Relaxed structures: Ti3WAl8

In Ti3WAl8, one Ti atom in 9 (site 2 of 3) was replaced by V, Mn or Zr. All runs used one cell of 36 atoms, in which the atoms and the lattice relaxed.

Ti3WAl8 (Amm2), relaxed in PBEsol:
{"group": "Amm2", "cell": {"a": 7.883, "b": 3.885, "c": 12.018}, "sites": [["Al", "2a", 0, 0, 0.5005], ["Al", "2b", 0.5, 0, 0.5004], ["Al", "4c", 0.25, 0, 0.0002], ["Al", "4c", 0.2511, 0, 0.6737], ["Al", "4c", 0.2521, 0, 0.327], ["Ti", "2a", 0, 0, 0.1568], ["Ti", "2a", 0, 0, 0.8432], ["Ti", "2b", 0.5, 0, 0.8441], ["W", "2b", 0.5, 0, 0.1534]]}

V substituting for Ti (site 2 of 3) in Ti3WAl8 (Amm2), 1 in 9, relaxed in PBEsol:
{"group": "Amm2", "cell": {"a": 7.85, "b": 11.635, "c": 12.001}, "sites": [["Al", "2a", 0, 0, 0.5002], ["Al", "2b", 0.5, 0, 0.5013], ["Al", "4c", 0.2465, 0, 0.3253], ["Al", "4c", 0.249, 0, 0.0006], ["Al", "4c", 0.2519, 0, 0.6736], ["Al", "4d", 0, 0.1656, 0.0008], ["Al", "4e", 0.5, 0.1672, 0.9984], ["Al", "8f", 0.2496, 0.1665, 0.5], ["Al", "8f", 0.2498, 0.1651, 0.1727], ["Al", "8f", 0.2516, 0.1677, 0.8264], ["Ti", "2a", 0, 0, 0.8436], ["Ti", "2b", 0.5, 0, 0.1553], ["Ti", "4d", 0, 0.1665, 0.3434], ["Ti", "4d", 0, 0.1668, 0.6575], ["Ti", "4e", 0.5, 0.1674, 0.656], ["V", "2a", 0, 0, 0.1541], ["W", "2b", 0.5, 0, 0.8457], ["W", "4e", 0.5, 0.1618, 0.3459]]}

V substituting for Ti (site 2 of 3) in Ti3WAl8 (Amm2), 1 in 9, relaxed in r2SCAN:
{"group": "Amm2", "cell": {"a": 7.881, "b": 11.648, "c": 12.029}, "sites": [["Al", "2a", 0, 0, 0.5002], ["Al", "2b", 0.5, 0, 0.5005], ["Al", "4c", 0.2479, 0, 0.3257], ["Al", "4c", 0.2491, 0, 0.0008], ["Al", "4c", 0.2521, 0, 0.673], ["Al", "4d", 0, 0.1654, 0.0011], ["Al", "4e", 0.5, 0.1668, 0.9987], ["Al", "8f", 0.2498, 0.1667, 0.4999], ["Al", "8f", 0.2499, 0.1652, 0.1723], ["Al", "8f", 0.2511, 0.1673, 0.8268], ["Ti", "2a", 0, 0, 0.8436], ["Ti", "2b", 0.5, 0, 0.1553], ["Ti", "4d", 0, 0.1664, 0.3433], ["Ti", "4d", 0, 0.1668, 0.6576], ["Ti", "4e", 0.5, 0.1673, 0.6557], ["V", "2a", 0, 0, 0.1552], ["W", "2b", 0.5, 0, 0.8457], ["W", "4e", 0.5, 0.1637, 0.346]]}

Mn substituting for Ti (site 2 of 3) in Ti3WAl8 (Amm2), 1 in 9, spin-polarized, relaxed in PBEsol:
{"group": "Amm2", "cell": {"a": 7.867, "b": 11.644, "c": 11.956}, "sites": [["Al", "2a", 0, 0, 0.4978], ["Al", "2b", 0.5, 0, 0.4964], ["Al", "4c", 0.2482, 0, 0.0032], ["Al", "4c", 0.2501, 0, 0.3251], ["Al", "4c", 0.2531, 0, 0.6719], ["Al", "4d", 0, 0.1637, 0.0036], ["Al", "4e", 0.5, 0.165, 0.0002], ["Al", "8f", 0.2487, 0.1656, 0.1725], ["Al", "8f", 0.2493, 0.1656, 0.8267], ["Al", "8f", 0.2495, 0.1677, 0.4994], ["Mn", "2a", 0, 0, 0.1593], ["Ti", "2a", 0, 0, 0.8435], ["Ti", "2b", 0.5, 0, 0.1574], ["Ti", "4d", 0, 0.1641, 0.6566], ["Ti", "4d", 0, 0.1676, 0.3427], ["Ti", "4e", 0.5, 0.1666, 0.6552], ["W", "2b", 0.5, 0, 0.8452], ["W", "4e", 0.5, 0.1707, 0.3446]]}

Mn substituting for Ti (site 2 of 3) in Ti3WAl8 (Amm2), 1 in 9, spin-polarized, relaxed in r2SCAN:
{"group": "Amm2", "cell": {"a": 7.909, "b": 11.68, "c": 11.989}, "sites": [["Al", "2a", 0, 0, 0.4978], ["Al", "2b", 0.5, 0, 0.4961], ["Al", "4c", 0.2493, 0, 0.0025], ["Al", "4c", 0.2526, 0, 0.326], ["Al", "4c", 0.2528, 0, 0.6714], ["Al", "4d", 0, 0.1641, 0.0031], ["Al", "4e", 0.5, 0.1651, 0.0002], ["Al", "8f", 0.2497, 0.1653, 0.8269], ["Al", "8f", 0.2499, 0.1678, 0.4993], ["Al", "8f", 0.251, 0.1665, 0.1722], ["Mn", "2a", 0, 0, 0.1617], ["Ti", "2a", 0, 0, 0.8438], ["Ti", "2b", 0.5, 0, 0.1569], ["Ti", "4d", 0, 0.1647, 0.6565], ["Ti", "4d", 0, 0.1674, 0.3424], ["Ti", "4e", 0.5, 0.1659, 0.655], ["W", "2b", 0.5, 0, 0.8455], ["W", "4e", 0.5, 0.1713, 0.3452]]}

Zr substituting for Ti (site 2 of 3) in Ti3WAl8 (Amm2), 1 in 9, relaxed in PBEsol:
{"group": "Amm2", "cell": {"a": 7.908, "b": 11.711, "c": 12.073}, "sites": [["Al", "2a", 0, 0, 0.4986], ["Al", "2b", 0.5, 0, 0.496], ["Al", "4c", 0.2515, 0, 0.672], ["Al", "4c", 0.2526, 0, 0.9978], ["Al", "4c", 0.2606, 0, 0.3281], ["Al", "4d", 0, 0.168, 0.9974], ["Al", "4e", 0.5, 0.1655, 0.0012], ["Al", "8f", 0.2501, 0.1649, 0.8261], ["Al", "8f", 0.2506, 0.1671, 0.4995], ["Al", "8f", 0.257, 0.1693, 0.1748], ["Ti", "2a", 0, 0, 0.843], ["Ti", "2b", 0.5, 0, 0.1563], ["Ti", "4d", 0, 0.1672, 0.6558], ["Ti", "4d", 0, 0.168, 0.3442], ["Ti", "4e", 0.5, 0.165, 0.6552], ["W", "2b", 0.5, 0, 0.8464], ["W", "4e", 0.5, 0.1751, 0.3481], ["Zr", "2a", 0, 0, 0.1588]]}

Zr substituting for Ti (site 2 of 3) in Ti3WAl8 (Amm2), 1 in 9, relaxed in r2SCAN:
{"group": "Amm2", "cell": {"a": 7.945, "b": 11.719, "c": 12.103}, "sites": [["Al", "2a", 0, 0, 0.4995], ["Al", "2b", 0.5, 0, 0.4987], ["Al", "4c", 0.2517, 0, 0.6724], ["Al", "4c", 0.2532, 0, 0.9971], ["Al", "4c", 0.2568, 0, 0.3285], ["Al", "4d", 0, 0.1685, 0.9969], ["Al", "4e", 0.5, 0.1665, 0.0001], ["Al", "8f", 0.2508, 0.1666, 0.4998], ["Al", "8f", 0.2514, 0.1659, 0.8265], ["Al", "8f", 0.2571, 0.169, 0.174], ["Ti", "2a", 0, 0, 0.8428], ["Ti", "2b", 0.5, 0, 0.1557], ["Ti", "4d", 0, 0.1674, 0.6567], ["Ti", "4d", 0, 0.1676, 0.3443], ["Ti", "4e", 0.5, 0.1652, 0.6555], ["W", "2b", 0.5, 0, 0.8462], ["W", "4e", 0.5, 0.1699, 0.348], ["Zr", "2a", 0, 0, 0.1574]]}
